Relaxed structures: TaMo2ReSe8

One point defect at a time was put into TaMo2ReSe8: Se vacancy (next to 1 Mo and 2 Ta); Se vacancy (next to 2 Mo and 1 Re); Mo vacancy (site 1 of 2). The perfect cell has 24 atoms. Its lattice was held, and the atoms relaxed.

TaMo2ReSe8 (Pmm2), spin-polarized, relaxed in r2SCAN+rVV10:
{"group": "Pmm2", "cell": {"a": 3.366, "b": 12.698, "c": 5.788}, "sites": [["Mo", "1a", 0, 0, 0.1725], ["Mo", "1b", 0, 0.5, 0.8339], ["Re", "1c", 0.5, 0, 0.6614], ["Se", "2g", 0, 0.1257, 0.8296], ["Se", "2g", 0, 0.3685, 0.1643], ["Se", "2h", 0.5, 0.1298, 0.3347], ["Se", "2h", 0.5, 0.37, 0.6708], ["Ta", "1d", 0.5, 0.5, 0.3333]]}

TaMo2ReSe8 (Pmm2), spin-polarized, relaxed in rVV10:
{"group": "Pmm2", "cell": {"a": 3.416, "b": 12.796, "c": 5.879}, "sites": [["Mo", "1a", 0, 0, 0.1739], ["Mo", "1b", 0, 0.5, 0.8334], ["Re", "1c", 0.5, 0, 0.6601], ["Se", "2g", 0, 0.127, 0.8303], ["Se", "2g", 0, 0.3673, 0.1641], ["Se", "2h", 0.5, 0.1314, 0.3345], ["Se", "2h", 0.5, 0.3685, 0.6706], ["Ta", "1d", 0.5, 0.5, 0.3337]]}

A neutral Se vacancy (next to 1 Mo and 2 Ta) in TaMo2ReSe8 (Pmm2), 24-atom cell, spin-polarized, relaxed in r2SCAN+rVV10:
23
Lattice="-3.3657 0 -5.7877 3.3657 0 -5.7877 0 -12.6984 0" pbc="T T T"
Se 0 -8.137 -10.601
Mo 0 -0.004 -10.612
Se -1.725 -7.942 -7.696
Se 1.725 -7.942 -7.696
Se -1.703 -4.703 -7.675
Se 1.703 -4.703 -7.675
Re -1.54 -0.014 -7.694
Re 1.54 -0.014 -7.694
Se 0 -11.002 -6.75
Mo 0 -6.331 -6.764
Se 0 -1.721 -6.749
Mo 0 -0.013 -4.903
Se 0 -7.965 -4.798
Se 0 -4.692 -4.823
Ta -1.808 -6.332 -3.917
Ta 1.808 -6.332 -3.917
Se -1.683 -1.625 -3.856
Se 1.683 -1.625 -3.856
Se -1.675 -11.093 -3.85
Se 1.675 -11.093 -3.85
Se 0 -11.152 -1.057
Se 0 -1.564 -1.051
Mo 0 -6.321 -0.795

A neutral Se vacancy (next to 1 Mo and 2 Ta) in TaMo2ReSe8 (Pmm2), 24-atom cell, spin-polarized, relaxed in rVV10:
23
Lattice="-3.416 0 -5.8792 3.416 0 -5.8792 0 -12.7962 0" pbc="T T T"
Se 0 -8.215 -10.772
Mo 0 -0.009 -10.727
Re -1.701 -0.019 -7.903
Re 1.701 -0.019 -7.903
Se -1.749 -8.014 -7.821
Se 1.749 -8.014 -7.821
Se -1.729 -4.714 -7.799
Se 1.729 -4.714 -7.799
Se 0 -11.195 -6.884
Mo 0 -6.372 -6.873
Se 0 -1.634 -6.884
Se 0 -8.037 -4.879
Se 0 -4.703 -4.905
Mo 0 -0.018 -4.853
Ta -1.837 -6.374 -3.983
Ta 1.837 -6.374 -3.983
Se -1.705 -11.125 -3.921
Se 1.705 -11.125 -3.921
Se -1.712 -1.7 -3.927
Se 1.712 -1.7 -3.927
Se 0 -11.201 -1.012
Se 0 -1.623 -1.005
Mo 0 -6.365 -0.808

A neutral Se vacancy (next to 2 Mo and 1 Re) in TaMo2ReSe8 (Pmm2), 24-atom cell, spin-polarized, relaxed in r2SCAN+rVV10:
23
Lattice="-3.3657 0 -5.7877 3.3657 0 -5.7877 0 -12.6984 0" pbc="T T T"
Mo 0.009 -12.683 -10.602
Se -0.016 -8.014 -10.61
Se -0.019 -4.705 -10.61
Re -1.685 -12.655 -7.71
Se -1.692 -8.003 -7.679
Se 1.653 -8.003 -7.68
Se -1.691 -4.724 -7.682
Se 1.653 -4.714 -7.68
Re 1.641 -0.053 -7.66
Se -0.008 -11.065 -6.769
Mo -0.017 -6.36 -6.693
Se -0.034 -1.615 -6.729
Mo -0.004 -12.696 -4.812
Se -0.022 -8.067 -4.816
Se -0.018 -4.653 -4.816
Ta -1.665 -6.357 -3.863
Ta 1.627 -6.362 -3.868
Se 1.688 -11.046 -3.843
Se -1.688 -1.579 -3.814
Se 1.694 -1.601 -3.837
Se -0.04 -11.082 -1.012
Mo -0.021 -6.359 -0.959
Se -0.002 -1.598 -0.955

A neutral Se vacancy (next to 2 Mo and 1 Re) in TaMo2ReSe8 (Pmm2), 24-atom cell, spin-polarized, relaxed in rVV10:
23
Lattice="-3.416 0 -5.8792 3.416 0 -5.8792 0 -12.7962 0" pbc="T T T"
Se -0.017 -8.109 -10.775
Se -0.018 -4.71 -10.774
Mo -0.03 -12.791 -10.739
Re -1.753 -12.768 -7.842
Se -1.725 -8.085 -7.799
Se 1.691 -8.095 -7.799
Se -1.725 -4.735 -7.803
Se 1.691 -4.724 -7.801
Re 1.791 -0.039 -7.802
Se 0.032 -11.167 -6.942
Se 0.002 -1.607 -6.869
Mo -0.013 -6.407 -6.838
Mo -0.058 -12.767 -4.892
Se -0.022 -8.114 -4.899
Se -0.02 -4.706 -4.898
Se 1.645 -11.11 -3.903
Ta -1.724 -6.409 -3.904
Ta 1.685 -6.409 -3.914
Se -1.73 -1.616 -3.88
Se 1.656 -1.629 -3.918
Se 0.012 -11.121 -0.952
Mo -0.022 -6.407 -0.96
Se 0.015 -1.656 -0.923

A neutral Mo vacancy (site 1 of 2) in TaMo2ReSe8 (Pmm2), 24-atom cell, spin-polarized, relaxed in r2SCAN+rVV10:
{"group": "Amm2", "cell": {"a": 12.698, "b": 6.731, "c": 11.575}, "sites": [["Mo", "2a", 0, 0, 0.4163], ["Mo", "2a", 0, 0, 0.9227], ["Mo", "2b", 0.5, 0, 0.0906], ["Re", "4d", 0, 0.2302, 0.1651], ["Se", "4c", 0.1227, 0, 0.5905], ["Se", "4c", 0.1342, 0, 0.0834], ["Se", "4c", 0.3643, 0, 0.4128], ["Se", "4c", 0.3731, 0, 0.9188], ["Se", "8f", 0.1277, 0.2492, 0.8327], ["Se", "8f", 0.3697, 0.2493, 0.1642], ["Ta", "4e", 0.5, 0.2367, 0.3291]]}

A neutral Mo vacancy (site 1 of 2) in TaMo2ReSe8 (Pmm2), 24-atom cell, spin-polarized, relaxed in rVV10:
{"group": "Amm2", "cell": {"a": 12.796, "b": 6.832, "c": 11.758}, "sites": [["Mo", "2a", 0, 0, 0.4164], ["Mo", "2a", 0, 0, 0.9248], ["Mo", "2b", 0.5, 0, 0.0899], ["Re", "4d", 0, 0.227, 0.1649], ["Se", "4c", 0.1237, 0, 0.5908], ["Se", "4c", 0.1376, 0, 0.0836], ["Se", "4c", 0.363, 0, 0.4128], ["Se", "4c", 0.372, 0, 0.9183], ["Se", "8f", 0.1289, 0.2487, 0.8332], ["Se", "8f", 0.3689, 0.2499, 0.6636], ["Ta", "4e", 0.5, 0.2365, 0.3289]]}
